Relaxed structures: Co

Films of Co with (001) faces were cut to different thicknesses. Each has the bulk's composition, and bare surfaces. The in-plane lattice was held at the bulk's, and all atoms relaxed.

The (001) surface of Co (Fm-3m), 12.2 Å film, spin-polarized, relaxed in PBEsol (GPAW):
7
Lattice="2.4602 0 0 0 2.4602 0 0 0 23.4378" pbc="T T F"
Co 1.23 1.23 6.558
Co 0 0 8.231
Co 1.23 1.23 9.988
Co 0 0 11.719
Co 1.23 1.23 13.45
Co 0 0 15.207
Co 1.23 1.23 16.88

The (001) surface of Co (Fm-3m), 15.7 Å film, spin-polarized, relaxed in PBEsol (GPAW):
9
Lattice="2.4602 0 0 0 2.4602 0 0 0 26.9171" pbc="T T F"
Co 1.23 1.23 6.556
Co 0 0 8.228
Co 1.23 1.23 9.988
Co 0 0 11.72
Co 1.23 1.23 13.459
Co 0 0 15.197
Co 1.23 1.23 16.929
Co 0 0 18.689
Co 1.23 1.23 20.361
